Relaxed structures: TiW

Shear strain was applied to TiW between [010] and [100]. The strain is the decrease of the right angle between them, in hundredths of a radian. Indices refer to the conventional cell of the ordered crystal (Cmmm). On the cubic axes of the simpler crystal in which Ti and W aren't told apart, [010] is of the type <110> and [100] is of the type <100>. Only the atoms relaxed in the strained cells.

TiW (Cmmm), +1.2% shear strain between [010] and [100], relaxed in PBEsol:
{"group": "P2/m", "cell": {"a": 2.731, "b": 4.423, "c": 2.762, "beta": 110.31}, "sites": [["Ti", "1a", 0, 0, 0], ["W", "1h", 0.5, 0.5, 0.5]]}

TiW (Cmmm), +2.4% shear strain between [010] and [100], relaxed in PBEsol:
{"group": "P2/m", "cell": {"a": 2.715, "b": 4.423, "c": 2.777, "beta": 110.31}, "sites": [["Ti", "1a", 0, 0, 0], ["W", "1h", 0.5, 0.5, 0.5]]}

TiW (Cmmm), +3.6% shear strain between [010] and [100], relaxed in PBEsol:
{"group": "P2/m", "cell": {"a": 2.7, "b": 4.423, "c": 2.793, "beta": 110.32}, "sites": [["Ti", "1a", 0, 0, 0], ["W", "1h", 0.5, 0.5, 0.5]]}
